Relaxed structures: FeCo2Pd

In FeCo2Pd, every Co atom was replaced by Mn or Rh. Each began in the structure of FeCo2Pd, and the atoms and the lattice relaxed within its symmetry.

FeRh2Pd (P4mm), held on the lattice of FeCo2Pd, spin-polarized, relaxed in PBE (Quantum ESPRESSO):
{"group": "P4mm", "cell": {"a": 2.64, "c": 7.114}, "sites": [["Fe", "1a", 0, 0, 0.9957], ["Pd", "1b", 0.5, 0.5, 0.2369], ["Rh", "1a", 0, 0, 0.5054], ["Rh", "1b", 0.5, 0.5, 0.7619]]}
